Relaxed structures: LaSb

One point defect at a time was put into LaSb: Sb vacancy; La vacancy; H interstitial. The perfect cell has 32 atoms. Its lattice was held, and the atoms relaxed.

LaSb (Fm-3m), relaxed in r2SCAN+SOC:
{"group": "Fm-3m", "cell": {"a": 6.561}, "sites": [["La", "4a", 0, 0, 0], ["Sb", "4b", 0, 0, 0.5]]}

A neutral H interstitial in LaSb (Fm-3m), 32-atom cell, relaxed in r2SCAN:
{"group": "I-43m", "cell": {"a": 13.127}, "sites": [["H", "2a", 0, 0, 0], ["La", "8c", 0.1163, 0.1163, 0.1163], ["La", "24g", 0.1215, 0.3735, 0.3735], ["Sb", "8c", 0.133, 0.133, 0.867], ["Sb", "24g", 0.1235, 0.1235, 0.371]]}

A neutral H interstitial in LaSb (Fm-3m), 32-atom cell, relaxed in r2SCAN+SOC:
{"group": "I-43m", "cell": {"a": 13.122}, "sites": [["H", "2a", 0, 0, 0], ["La", "8c", 0.1165, 0.1165, 0.1165], ["La", "24g", 0.1215, 0.3735, 0.3735], ["Sb", "8c", 0.1328, 0.1328, 0.8672], ["Sb", "24g", 0.1236, 0.1236, 0.3711]]}
